Relaxed structures: LaIrCu

One point defect at a time was put into LaIrCu: Ir vacancy; H interstitial. The perfect cell has 36 atoms. Its lattice was held, and the atoms relaxed.

LaIrCu (C2/m), relaxed in r2SCAN:
{"group": "C2/m", "cell": {"a": 9.21, "b": 5.679, "c": 5.018, "beta": 123.01}, "sites": [["Cu", "2b", 0, 0.5, 0], ["Cu", "2d", 0, 0.5, 0.5], ["Ir", "4e", 0.25, 0.25, 0], ["La", "4i", 0.1248, 0, 0.3747]]}

LaIrCu (C2/m), relaxed in PBEsol:
{"group": "C2/m", "cell": {"a": 9.112, "b": 5.593, "c": 5.012, "beta": 123.37}, "sites": [["Cu", "2b", 0, 0.5, 0], ["Cu", "2d", 0, 0.5, 0.5], ["Ir", "4e", 0.25, 0.25, 0], ["La", "4i", 0.1228, 0, 0.3726]]}

LaIrCu (C2/m), relaxed in r2SCAN+D3(BJ):
{"group": "C2/m", "cell": {"a": 9.144, "b": 5.645, "c": 4.997, "beta": 123.13}, "sites": [["Cu", "2a", 0, 0, 0], ["Cu", "2c", 0, 0, 0.5], ["Ir", "4e", 0.25, 0.25, 0], ["La", "4i", 0.1243, 0.5, 0.3745]]}

A neutral Ir vacancy in LaIrCu (C2/m), 36-atom cell, relaxed in r2SCAN:
35
Lattice="-5.0183 0 7.7232 -5.0183 0 -7.7232 -2.5092 -8.5183 -3.8616" pbc="T T T"
Cu -6.272 -4.193 -9.59
La -7.513 -7.075 -8.744
Ir -5.018 -5.679 -7.723
Ir -4.978 -2.841 -7.656
La -7.532 -4.289 -6.702
Cu -8.785 -7.095 -5.809
Cu -6.263 -7.094 -5.799
Cu -6.267 -1.429 -5.793
Cu -3.764 -1.42 -5.792
La -4.999 -4.218 -4.736
Ir -7.521 -8.509 -3.853
Ir -7.527 -5.679 -3.862
Ir -7.534 -2.849 -3.87
Ir -2.513 -2.829 -3.789
La -10.056 -7.14 -2.987
La -4.979 -7.126 -2.958
La -5.027 -1.361 -2.89
Cu -8.792 -4.264 -1.924
Cu -6.27 -4.262 -1.914
Cu -3.767 -4.195 -1.862
La -7.523 -7.069 -1.022
La -7.519 -1.479 -0.972
La -2.52 -1.44 -0.923
Ir -10.077 -8.517 -0.067
Ir -4.965 -8.504 -0.067
Ir -5.018 -5.679 0
Ir -5.071 -2.854 0.067
La -7.542 -4.283 1.021
Cu -8.783 -7.165 1.867
Cu -6.269 -7.162 1.862
Cu -6.279 -1.411 1.931
Cu -3.764 -1.42 1.931
La -5.058 -4.231 2.958
La -5.007 -1.4 4.784
Ir -5.014 -0.01 7.651

A neutral Ir vacancy in LaIrCu (C2/m), 36-atom cell, relaxed in PBEsol:
35
Lattice="-5.0118 0 7.6096 -5.0118 0 -7.6096 -2.5059 -8.3896 -3.8048" pbc="T T T"
La -7.506 -6.97 -8.627
Ir -9.976 -8.376 -7.668
Ir -5.012 -5.593 -7.61
La -7.52 -4.216 -6.603
Cu -8.772 -6.988 -5.72
Cu -6.257 -6.989 -5.713
Cu -6.258 -1.404 -5.709
Cu -3.759 -1.398 -5.707
La -4.993 -4.161 -4.695
Ir -2.544 -0.002 -3.859
Ir -7.514 -8.382 -3.797
Ir -7.518 -5.593 -3.805
Ir -7.522 -2.804 -3.812
Ir -2.51 -2.793 -3.743
La -10.043 -7.025 -2.915
La -4.978 -7.015 -2.891
La -5.02 -1.355 -2.834
Cu -8.778 -4.198 -1.897
Cu -6.263 -4.198 -1.889
Cu -1.255 -4.139 -1.853
Cu -3.759 -4.141 -1.849
La -7.515 -6.97 -1.007
La -7.51 -1.442 -0.971
La -2.515 -1.409 -0.93
Ir -5.012 -5.593 0
Ir -9.986 -2.795 0.054
Ir -5.059 -2.81 0.058
La -7.53 -4.216 1.017
Cu -6.265 -7.045 1.849
Cu -8.769 -7.047 1.853
Cu -6.271 -1.392 1.905
Cu -3.759 -1.398 1.902
La -5.045 -4.171 2.891
La -5.002 -1.387 4.734
Ir -5.008 -0.003 7.548

A neutral Ir vacancy in LaIrCu (C2/m), 36-atom cell, relaxed in r2SCAN+D3(BJ):
35
Lattice="-4.997 0 7.658 -4.997 0 -7.658 -2.4985 -8.4672 -3.829" pbc="T T T"
Cu -6.248 -4.179 -9.515
La -7.48 -7.029 -8.676
Ir -4.997 -5.645 -7.658
Ir -4.96 -2.821 -7.596
La -7.501 -4.26 -6.64
Cu -8.747 -7.054 -5.76
Cu -6.236 -7.054 -5.75
Cu -6.239 -1.418 -5.744
Cu -3.748 -1.411 -5.743
La -4.973 -4.201 -4.699
Ir -7.49 -8.459 -3.822
Ir -7.495 -5.645 -3.829
Ir -7.501 -2.83 -3.836
Ir -2.503 -2.824 -3.762
La -10.018 -7.088 -2.959
La -4.951 -7.078 -2.932
La -5.005 -1.357 -2.862
Cu -8.755 -4.236 -1.908
Cu -6.244 -4.235 -1.898
Cu -3.748 -4.183 -1.853
La -7.49 -7.029 -1.018
La -7.488 -1.465 -0.967
La -2.508 -1.431 -0.92
Ir -4.948 -8.452 -0.063
Ir -4.997 -5.645 0
Ir -5.046 -2.838 0.063
La -7.511 -4.261 1.018
Cu -8.743 -7.11 1.857
Cu -6.246 -7.107 1.853
Cu -6.253 -1.404 1.915
Cu -3.748 -1.411 1.914
La -5.043 -4.212 2.932
Ir -7.491 -8.465 3.762
Ir -7.532 -0.001 3.767
La -4.987 -1.391 4.749

A neutral H interstitial in LaIrCu (C2/m), 36-atom cell, relaxed in r2SCAN:
37
Lattice="-5.0183 0 7.7232 -5.0183 0 -7.7232 -2.5092 -8.5183 -3.8616" pbc="T T T"
La -7.669 -7.085 -8.726
Ir -5.101 -5.652 -7.751
La -7.57 -4.24 -6.808
Cu -8.83 -7.112 -5.799
Cu -6.333 -7.072 -5.841
Cu -6.31 -1.422 -5.819
Cu -3.811 -1.418 -5.834
Cu -3.801 -6.988 -5.733
La -5.06 -4.243 -4.848
Ir -2.612 -0.053 -3.965
Ir -7.603 -5.689 -3.89
Ir -2.577 -5.678 -3.869
Ir -7.5 -2.866 -3.898
La -10.154 -7.101 -2.879
La -5.152 -7.101 -2.914
La -4.989 -1.408 -2.918
Cu -8.798 -4.297 -1.953
Cu -3.801 -4.25 -1.965
Cu -1.284 -4.266 -1.969
Cu -6.304 -4.261 -1.95
La -7.628 -7.117 -0.963
La -7.455 -1.406 -0.953
La -2.439 -1.394 -1.036
Ir -5.11 -5.686 -0.022
Ir -10.028 -2.841 -0.03
Ir -4.998 -2.847 -0.028
Ir -5.038 -0.001 -0.021
Ir -0.047 -0.006 -0.023
La -7.568 -4.254 0.936
H -8.85 -8.272 0.951
Cu -6.312 -7.13 1.91
Cu -6.282 -1.454 1.918
Cu -3.78 -1.428 1.877
La -5.053 -4.327 2.839
Ir -7.507 -2.864 3.825
Ir -2.542 -0.013 3.843
La -4.873 -1.569 4.799

A neutral H interstitial in LaIrCu (C2/m), 36-atom cell, relaxed in PBEsol:
37
Lattice="-5.0118 0 7.6096 -5.0118 0 -7.6096 -2.5059 -8.3896 -3.8048" pbc="T T T"
La -7.624 -6.977 -8.615
Ir -5.08 -5.572 -7.635
La -7.558 -4.184 -6.687
Cu -8.818 -7.005 -5.721
Cu -6.322 -6.975 -5.748
Cu -3.804 -6.884 -5.651
Cu -6.305 -1.402 -5.737
Cu -3.809 -1.399 -5.738
La -5.052 -4.177 -4.788
Ir -2.608 -0.041 -3.897
Ir -7.573 -5.603 -3.835
Ir -2.558 -5.591 -3.812
Ir -7.512 -2.82 -3.837
La -5.106 -6.995 -2.857
La -5.022 -1.386 -2.855
La -10.103 -6.995 -2.831
Cu -8.787 -4.233 -1.921
Cu -6.296 -4.198 -1.921
Cu -3.797 -4.187 -1.93
Cu -1.284 -4.202 -1.935
La -7.582 -7.008 -0.978
La -7.49 -1.393 -0.957
La -2.482 -1.378 -1.031
Ir -5.082 -5.603 -0.022
Ir -10.032 -2.8 -0.026
Ir -5.014 -2.805 -0.022
Ir -5.036 -0.005 -0.021
Ir -0.049 -0.007 -0.021
H -8.771 -8.11 0.876
La -7.555 -4.194 0.941
Cu -6.308 -7.023 1.884
Cu -6.281 -1.427 1.886
Cu -3.779 -1.409 1.861
La -5.046 -4.256 2.786
Ir -7.519 -2.815 3.776
Ir -2.54 -0.014 3.786
La -4.913 -1.55 4.748

A neutral H interstitial in LaIrCu (C2/m), 36-atom cell, relaxed in r2SCAN+D3(BJ):
37
Lattice="-4.997 0 7.658 -4.997 0 -7.658 -2.4985 -8.4672 -3.829" pbc="T T T"
La -7.622 -7.042 -8.655
Ir -5.075 -5.621 -7.684
La -7.537 -4.217 -6.744
Cu -8.793 -7.07 -5.753
Cu -6.305 -7.034 -5.789
Cu -6.286 -1.413 -5.772
Cu -3.797 -1.411 -5.78
Cu -3.789 -6.947 -5.689
La -5.037 -4.217 -4.81
Ir -7.562 -5.654 -3.858
Ir -7.476 -2.848 -3.865
Ir -2.601 -0.047 -3.928
Ir -2.559 -5.645 -3.836
La -10.095 -7.059 -2.853
La -5.112 -7.058 -2.884
La -4.984 -1.399 -2.887
Cu -1.279 -4.241 -1.951
Cu -8.761 -4.272 -1.935
Cu -6.277 -4.235 -1.934
Cu -3.785 -4.225 -1.947
La -7.579 -7.073 -0.965
La -7.443 -1.401 -0.95
La -2.449 -1.386 -1.03
Ir -5.08 -5.652 -0.022
Ir -9.993 -2.824 -0.029
Ir -4.985 -2.83 -0.026
Ir -5.018 -0.001 -0.02
Ir -0.049 -0.006 -0.023
H -8.782 -8.209 0.921
La -7.534 -4.23 0.933
Cu -6.286 -7.088 1.896
Cu -6.258 -1.442 1.901
Cu -3.766 -1.42 1.865
La -5.031 -4.3 2.811
Ir -7.483 -2.844 3.794
Ir -2.533 -0.014 3.811
La -4.872 -1.564 4.764
